Relaxed structures: Cs2RbBr3

In Cs2RbBr3, every Br atom was replaced by Cl or I. Each began in the structure of Cs2RbBr3, and the atoms and the lattice relaxed within its symmetry.

Cs2RbBr3 (P-3m1), relaxed in PBEsol (VASP):
{"group": "P-3m1", "cell": {"a": 5.003, "c": 12.289}, "sites": [["Br", "1b", 0, 0, 0.5], ["Br", "2d", "1/3", "2/3", 0.8454], ["Cs", "2d", "1/3", "2/3", 0.3273], ["Rb", "1a", 0, 0, 0]]}

Cs2RbBr3 (P-3m1), relaxed in r2SCAN (VASP):
{"group": "P-3m1", "cell": {"a": 5.072, "c": 12.49}, "sites": [["Br", "1b", 0, 0, 0.5], ["Br", "2d", "1/3", "2/3", 0.8469], ["Cs", "2d", "1/3", "2/3", 0.3266], ["Rb", "1a", 0, 0, 0]]}

Cs2RbBr3 (P-3m1), relaxed in mBEEF (VASP):
{"group": "P-3m1", "cell": {"a": 5.116, "c": 12.568}, "sites": [["Br", "1b", 0, 0, 0.5], ["Br", "2d", "1/3", "2/3", 0.8468], ["Cs", "2d", "1/3", "2/3", 0.3267], ["Rb", "1a", 0, 0, 0]]}

Cs2RbBr3 (P-3m1), relaxed in LDA (SIESTA):
{"group": "P-3m1", "cell": {"a": 4.875, "c": 11.932}, "sites": [["Br", "1b", 0, 0, 0.5], ["Br", "2d", "1/3", "2/3", 0.8468], ["Cs", "2d", "1/3", "2/3", 0.3268], ["Rb", "1a", 0, 0, 0]]}

Cs2RbCl3 (P-3m1), relaxed in HSE06 (VASP):
{"group": "P-3m1", "cell": {"a": 4.88, "c": 11.991}, "sites": [["Cl", "1b", 0, 0, 0.5], ["Cl", "2d", "1/3", "2/3", 0.8458], ["Cs", "2d", "1/3", "2/3", 0.3271], ["Rb", "1a", 0, 0, 0]]}

Cs2RbCl3 (P-3m1), relaxed in PBEsol (VASP):
{"group": "P-3m1", "cell": {"a": 4.789, "c": 11.772}, "sites": [["Cl", "1b", 0, 0, 0.5], ["Cl", "2d", "1/3", "2/3", 0.8459], ["Cs", "2d", "1/3", "2/3", 0.327], ["Rb", "1a", 0, 0, 0]]}

Cs2RbCl3 (P-3m1), relaxed in r2SCAN (VASP):
{"group": "P-3m1", "cell": {"a": 4.848, "c": 11.949}, "sites": [["Cl", "1b", 0, 0, 0.5], ["Cl", "2d", "1/3", "2/3", 0.8475], ["Cs", "2d", "1/3", "2/3", 0.3263], ["Rb", "1a", 0, 0, 0]]}

Cs2RbCl3 (P-3m1), relaxed in mBEEF (VASP):
{"group": "P-3m1", "cell": {"a": 4.896, "c": 12.031}, "sites": [["Cl", "1b", 0, 0, 0.5], ["Cl", "2d", "1/3", "2/3", 0.8473], ["Cs", "2d", "1/3", "2/3", 0.3264], ["Rb", "1a", 0, 0, 0]]}

Cs2RbCl3 (P-3m1), relaxed in LDA (SIESTA):
{"group": "P-3m1", "cell": {"a": 4.672, "c": 11.457}, "sites": [["Cl", "1b", 0, 0, 0.5], ["Cl", "2d", "1/3", "2/3", 0.8469], ["Cs", "2d", "1/3", "2/3", 0.3267], ["Rb", "1a", 0, 0, 0]]}

Cs2RbI3 (P-3m1), relaxed in HSE06 (VASP):
{"group": "P-3m1", "cell": {"a": 5.436, "c": 13.348}, "sites": [["Cs", "2d", "1/3", "2/3", 0.3277], ["I", "1b", 0, 0, 0.5], ["I", "2d", "1/3", "2/3", 0.8448], ["Rb", "1a", 0, 0, 0]]}

Cs2RbI3 (P-3m1), relaxed in PBEsol (VASP):
{"group": "P-3m1", "cell": {"a": 5.32, "c": 13.062}, "sites": [["Cs", "2d", "1/3", "2/3", 0.3275], ["I", "1b", 0, 0, 0.5], ["I", "2d", "1/3", "2/3", 0.845], ["Rb", "1a", 0, 0, 0]]}

Cs2RbI3 (P-3m1), relaxed in r2SCAN (VASP):
{"group": "P-3m1", "cell": {"a": 5.41, "c": 13.305}, "sites": [["Cs", "2d", "1/3", "2/3", 0.327], ["I", "1b", 0, 0, 0.5], ["I", "2d", "1/3", "2/3", 0.8461], ["Rb", "1a", 0, 0, 0]]}

Cs2RbI3 (P-3m1), relaxed in mBEEF (VASP):
{"group": "P-3m1", "cell": {"a": 5.458, "c": 13.409}, "sites": [["Cs", "2d", "1/3", "2/3", 0.327], ["I", "1b", 0, 0, 0.5], ["I", "2d", "1/3", "2/3", 0.8461], ["Rb", "1a", 0, 0, 0]]}

Cs2RbI3 (P-3m1), relaxed in LDA (SIESTA):
{"group": "P-3m1", "cell": {"a": 5.177, "c": 12.673}, "sites": [["Cs", "2d", "1/3", "2/3", 0.3269], ["I", "1b", 0, 0, 0.5], ["I", "2d", "1/3", "2/3", 0.8466], ["Rb", "1a", 0, 0, 0]]}

Cs2RbI3 (P-3m1), held on the lattice of Cs2RbBr3, relaxed in HSE06 (VASP):
{"group": "P-3m1", "cell": {"a": 5.106, "c": 12.536}, "sites": [["Cs", "2d", "1/3", "2/3", 0.3266], ["I", "1b", 0, 0, 0.5], ["I", "2d", "1/3", "2/3", 0.847], ["Rb", "1a", 0, 0, 0]]}

Cs2RbI3 (P-3m1), held on the lattice of Cs2RbBr3, relaxed in PBEsol (VASP):
{"group": "P-3m1", "cell": {"a": 5.003, "c": 12.289}, "sites": [["Cs", "2d", "1/3", "2/3", 0.3262], ["I", "1b", 0, 0, 0.5], ["I", "2d", "1/3", "2/3", 0.8476], ["Rb", "1a", 0, 0, 0]]}

Cs2RbI3 (P-3m1), held on the lattice of Cs2RbBr3, relaxed in r2SCAN (VASP):
{"group": "P-3m1", "cell": {"a": 5.072, "c": 12.49}, "sites": [["Cs", "2d", "1/3", "2/3", 0.3259], ["I", "1b", 0, 0, 0.5], ["I", "2d", "1/3", "2/3", 0.8484], ["Rb", "1a", 0, 0, 0]]}

Cs2RbI3 (P-3m1), held on the lattice of Cs2RbBr3, relaxed in mBEEF (VASP):
{"group": "P-3m1", "cell": {"a": 5.117, "c": 12.568}, "sites": [["Cs", "2d", "1/3", "2/3", 0.3263], ["I", "1b", 0, 0, 0.5], ["I", "2d", "1/3", "2/3", 0.8476], ["Rb", "1a", 0, 0, 0]]}

Cs2RbI3 (P-3m1), held on the lattice of Cs2RbBr3, relaxed in LDA (SIESTA):
{"group": "P-3m1", "cell": {"a": 4.875, "c": 11.933}, "sites": [["Cs", "2d", "1/3", "2/3", 0.3255], ["I", "1b", 0, 0, 0.5], ["I", "2d", "1/3", "2/3", 0.8492], ["Rb", "1a", 0, 0, 0]]}
